Relaxed structures: Pt5Pd2Zn

Biaxial strain was applied to Pt5Pd2Zn in the (100) plane. Positive strain is tensile. Indices refer to the conventional cell of the ordered crystal (I4/mmm). On the tetragonal axes of the simpler crystal in which Zn and Pt aren't told apart, (100) is of the type {110}. The atoms and the rest of the lattice relaxed, so that the only stress is the imposed one.

Pt5Pd2Zn (I4/mmm), relaxed in r2SCAN (VASP):
{"group": "I4/mmm", "cell": {"a": 3.9, "c": 15.732}, "sites": [["Pd", "4e", 0, 0, 0.2468], ["Pt", "2a", 0, 0, 0], ["Pt", "8g", 0, 0.5, 0.122], ["Zn", "2b", 0, 0, 0.5]]}

Pt5Pd2Zn (I4/mmm), relaxed in PBEsol (VASP):
{"group": "I4/mmm", "cell": {"a": 3.875, "c": 15.581}, "sites": [["Pd", "4e", 0, 0, 0.2473], ["Pt", "2a", 0, 0, 0], ["Pt", "8g", 0, 0.5, 0.1226], ["Zn", "2b", 0, 0, 0.5]]}

Pt5Pd2Zn (I4/mmm), -2.4% biaxial strain in the (100) plane, relaxed in r2SCAN (VASP):
{"group": "Immm", "cell": {"a": 3.807, "b": 4.026, "c": 15.354}, "sites": [["Pd", "4i", 0, 0, 0.2474], ["Pt", "2a", 0, 0, 0], ["Pt", "4j", 0, 0.5, 0.1213], ["Pt", "4j", 0, 0.5, 0.3771], ["Zn", "2c", 0, 0, 0.5]]}

Pt5Pd2Zn (I4/mmm), -2.4% biaxial strain in the (100) plane, relaxed in PBEsol (VASP):
{"group": "Immm", "cell": {"a": 3.782, "b": 4.0, "c": 15.207}, "sites": [["Pd", "4i", 0, 0, 0.2478], ["Pt", "2a", 0, 0, 0], ["Pt", "4j", 0, 0.5, 0.1219], ["Pt", "4j", 0, 0.5, 0.3766], ["Zn", "2c", 0, 0, 0.5]]}

Pt5Pd2Zn (I4/mmm), -1.2% biaxial strain in the (100) plane, relaxed in r2SCAN (VASP):
{"group": "Immm", "cell": {"a": 3.854, "b": 3.964, "c": 15.543}, "sites": [["Pd", "4i", 0, 0, 0.2471], ["Pt", "2a", 0, 0, 0], ["Pt", "4j", 0, 0.5, 0.1217], ["Pt", "4j", 0, 0.5, 0.3776], ["Zn", "2c", 0, 0, 0.5]]}

Pt5Pd2Zn (I4/mmm), -1.2% biaxial strain in the (100) plane, relaxed in PBEsol (VASP):
{"group": "Immm", "cell": {"a": 3.829, "b": 3.938, "c": 15.394}, "sites": [["Pd", "4i", 0, 0, 0.2475], ["Pt", "2a", 0, 0, 0], ["Pt", "4j", 0, 0.5, 0.1222], ["Pt", "4j", 0, 0.5, 0.377], ["Zn", "2c", 0, 0, 0.5]]}

Pt5Pd2Zn (I4/mmm), +1.2% biaxial strain in the (100) plane, relaxed in r2SCAN (VASP):
{"group": "Immm", "cell": {"a": 3.837, "b": 3.947, "c": 15.92}, "sites": [["Pd", "4i", 0, 0, 0.2467], ["Pt", "2a", 0, 0, 0], ["Pt", "4j", 0, 0.5, 0.1216], ["Pt", "4j", 0, 0.5, 0.3777], ["Zn", "2c", 0, 0, 0.5]]}

Pt5Pd2Zn (I4/mmm), +1.2% biaxial strain in the (100) plane, relaxed in PBEsol (VASP):
{"group": "Immm", "cell": {"a": 3.813, "b": 3.922, "c": 15.768}, "sites": [["Pd", "4i", 0, 0, 0.2472], ["Pt", "2a", 0, 0, 0], ["Pt", "4j", 0, 0.5, 0.1222], ["Pt", "4j", 0, 0.5, 0.3771], ["Zn", "2c", 0, 0, 0.5]]}

Pt5Pd2Zn (I4/mmm), +2.4% biaxial strain in the (100) plane, relaxed in r2SCAN (VASP):
{"group": "Immm", "cell": {"a": 3.771, "b": 3.994, "c": 16.109}, "sites": [["Pd", "4i", 0, 0, 0.2468], ["Pt", "2a", 0, 0, 0], ["Pt", "4j", 0, 0.5, 0.1212], ["Pt", "4j", 0, 0.5, 0.3775], ["Zn", "2c", 0, 0, 0.5]]}

Pt5Pd2Zn (I4/mmm), +2.4% biaxial strain in the (100) plane, relaxed in PBEsol (VASP):
{"group": "Immm", "cell": {"a": 3.748, "b": 3.968, "c": 15.955}, "sites": [["Pd", "4i", 0, 0, 0.2473], ["Pt", "2a", 0, 0, 0], ["Pt", "4j", 0, 0.5, 0.1219], ["Pt", "4j", 0, 0.5, 0.3768], ["Zn", "2c", 0, 0, 0.5]]}

Pt5Pd2Zn (I4/mmm), +2.4% biaxial strain in the (100) plane, other dimensions held, relaxed in r2SCAN (VASP):
{"group": "Immm", "cell": {"a": 3.901, "b": 3.994, "c": 16.109}, "sites": [["Pd", "4i", 0, 0, 0.2462], ["Pt", "2a", 0, 0, 0], ["Pt", "4j", 0, 0.5, 0.1213], ["Pt", "4j", 0, 0.5, 0.3782], ["Zn", "2c", 0, 0, 0.5]]}

Pt5Pd2Zn (I4/mmm), +2.4% biaxial strain in the (100) plane, other dimensions held, relaxed in PBEsol (VASP):
{"group": "Immm", "cell": {"a": 3.875, "b": 3.968, "c": 15.955}, "sites": [["Pd", "4i", 0, 0, 0.2468], ["Pt", "2a", 0, 0, 0], ["Pt", "4j", 0, 0.5, 0.1221], ["Pt", "4j", 0, 0.5, 0.3774], ["Zn", "2c", 0, 0, 0.5]]}
